Tl8SeS4Te3 (Cmm2)

This crystal was derived from In8SeS4Te3 (Cmm2; itself made from InTe by substitution) by replacing In by Tl.

The geometry is from PBEsol (VASP, 500 eV cutoff) under symmetry constraints. Values from the machine-learned potential PET-OMat-S follow a separate relaxation.

Computing times, on virtual CPUs of a shared server
Method | k-points | One run
PBEsol (VASP) | 6×6×3 | 3.2 min on 8 CPUs
rSCAN (VASP) | 6×6×3 | 6.4 min on 8 CPUs
PET-OMat-S | n/a | under 1 s on 1 CPU
One run is the wall time to compute the 16-atom cell from scratch, at fixed geometry with those k-points, plus any analysis of its bands, orbitals and charges, which differs between methods.

The formation energy's elemental references include the S8 molecule.

The crystal is orthorhombic (Cmm2). Its primitive cell in POSCAR format:
Tl8SeS4Te3
1.0
0 3.4848 5.7248
0 3.4848 -5.7248
-11.2572 0 0
S Se Tl Te
4 1 8 3
Direct
0.3323 0.6677 0.2556
0.6677 0.3323 0.2556
0.5 0.5 0.5623
0 0 0.425
0 0 0.0757
0.5 0 0.0177
0 0.5 0.0177
0.2514 0.2514 0.2574
0.2549 0.2549 0.7352
0 0.5 0.4839
0.5 0 0.4839
0.7451 0.7451 0.7352
0.7486 0.7486 0.2574
0.1975 0.8025 0.747
0.5 0.5 0.9435
0.8025 0.1975 0.747

Method | Formation energy (eV/atom) | Volume per atom (Å³)
PBEsol | −0.183 | 28.07
PET-OMat-S | −0.211 | 31.01

It has no band gap in PBEsol.

At 0 K, PET-OMat-S finds a vibration that is very soft or unstable.